Relaxed structures: ReRu

The amount of Pt in ReRu was varied, by putting it in place of one Ru atom (site 3 of 5) in cells of 30 and 10 atoms. In each cell the atoms and the lattice relaxed.

Pt substituting for Ru (site 3 of 5) in ReRu (P3m1), 6.67% Pt, relaxed in PBEsol (VASP):
{"group": "P31m", "cell": {"a": 4.723, "c": 21.708}, "sites": [["Pt", "1a", 0, 0, 0.5493], ["Re", "1a", 0, 0, 0.748], ["Re", "2b", "1/3", "2/3", 0.7475], ["Re", "3c", 0, 0.6661, 0.4496], ["Re", "3c", 0, 0.6666, 0.0506], ["Re", "3c", 0, 0.6667, 0.8516], ["Re", "3c", 0, 0.6667, 0.25], ["Ru", "1a", 0, 0, 0.1504], ["Ru", "1a", 0, 0, 0.3492], ["Ru", "1a", 0, 0, 0.9513], ["Ru", "2b", "1/3", "2/3", 0.1506], ["Ru", "2b", "1/3", "2/3", 0.3502], ["Ru", "2b", "1/3", "2/3", 0.5482], ["Ru", "2b", "1/3", "2/3", 0.9512], ["Ru", "3c", 0, 0.6651, 0.6503]]}

Pt substituting for Ru (site 3 of 5) in ReRu (P3m1), 20% Pt, relaxed in PBEsol (VASP):
10
Lattice="-1.3663 2.3665 0 -1.3663 -2.3665 0 0 0 21.7992" pbc="T T T"
Re -1.366 -0.789 1.101
Ru -1.366 0.789 3.271
Re -1.366 -0.789 5.421
Ru -1.366 0.789 7.603
Re -1.366 -0.789 9.727
Pt -1.366 0.789 11.961
Ru -1.366 -0.789 14.25
Re -1.366 0.789 16.33
Re -1.366 -0.789 18.591
Ru -1.366 0.789 20.74
